Relaxed structures: CdI2

The crystal structure of CdI2 was changed from R3m to octahedral (1T), P63mc or P3m1. The composition was held, and the atoms and the lattice relaxed within each structure's symmetry.

CdI2 (R3m), relaxed in PBE+D3 (SIESTA):
{"group": "R3m", "cell": {"a": 4.263, "c": 124.167}, "sites": [["Cd", "3a", 0, 0, 0.0694], ["Cd", "3a", 0, 0, 0.2361], ["Cd", "3a", 0, 0, 0.6251], ["Cd", "3a", 0, 0, 0.6805], ["Cd", "3a", 0, 0, 0.7917], ["Cd", "3a", 0, 0, 0.8471], ["I", "3a", 0, 0, 0.111], ["I", "3a", 0, 0, 0.1664], ["I", "3a", 0, 0, 0.3058], ["I", "3a", 0, 0, 0.3612], ["I", "3a", 0, 0, 0.4168], ["I", "3a", 0, 0, 0.4724], ["I", "3a", 0, 0, 0.5279], ["I", "3a", 0, 0, 0.5835], ["I", "3a", 0, 0, 0.7221], ["I", "3a", 0, 0, 0.8887], ["I", "3a", 0, 0, 0.9443], ["I", "3a", 0, 0, 0.9998]]}

CdI2 (P-3m1), relaxed in PBE+D3(BJ) (VASP):
{"group": "P-3m1", "cell": {"a": 4.244, "c": 6.81}, "sites": [["Cd", "1a", 0, 0, 0], ["I", "2d", "1/3", "2/3", 0.2543]]}

CdI2 (P-3m1), relaxed in PBE+D3 (SIESTA):
{"group": "P-3m1", "cell": {"a": 4.261, "c": 6.886}, "sites": [["Cd", "1a", 0, 0, 0], ["I", "2d", "1/3", "2/3", 0.2534]]}

CdI2 (P63mc), relaxed in PBE+D3(BJ) (VASP):
{"group": "P6_3mc", "cell": {"a": 4.245, "c": 13.622}, "sites": [["Cd", "2b", "1/3", "2/3", 0.4999], ["I", "2a", 0, 0, 0.1272], ["I", "2b", "1/3", "2/3", 0.8729]]}

CdI2 (P63mc), relaxed in PBE+D3 (SIESTA):
{"group": "P6_3mc", "cell": {"a": 4.26, "c": 13.821}, "sites": [["Cd", "2b", "1/3", "2/3", 0.4999], ["I", "2a", 0, 0, 0.1264], ["I", "2b", "1/3", "2/3", 0.8737]]}

CdI2 (P3m1), relaxed in PBE+D3(BJ) (VASP):
{"group": "P3m1", "cell": {"a": 4.245, "c": 20.426}, "sites": [["Cd", "1a", 0, 0, 0.0833], ["Cd", "1b", "1/3", "2/3", 0.4167], ["Cd", "1b", "1/3", "2/3", 0.7499], ["I", "1a", 0, 0, 0.332], ["I", "1a", 0, 0, 0.6651], ["I", "1b", "1/3", "2/3", 0.9986], ["I", "1c", "2/3", "1/3", 0.1681], ["I", "1c", "2/3", "1/3", 0.5015], ["I", "1c", "2/3", "1/3", 0.8347]]}

CdI2 (P3m1), relaxed in PBE+D3 (SIESTA):
{"group": "P3m1", "cell": {"a": 4.26, "c": 20.705}, "sites": [["Cd", "1a", 0, 0, 0.0832], ["Cd", "1b", "1/3", "2/3", 0.417], ["Cd", "1b", "1/3", "2/3", 0.7495], ["I", "1a", 0, 0, 0.3328], ["I", "1a", 0, 0, 0.6653], ["I", "1b", "1/3", "2/3", 0.999], ["I", "1c", "2/3", "1/3", 0.1677], ["I", "1c", "2/3", "1/3", 0.5014], ["I", "1c", "2/3", "1/3", 0.834]]}
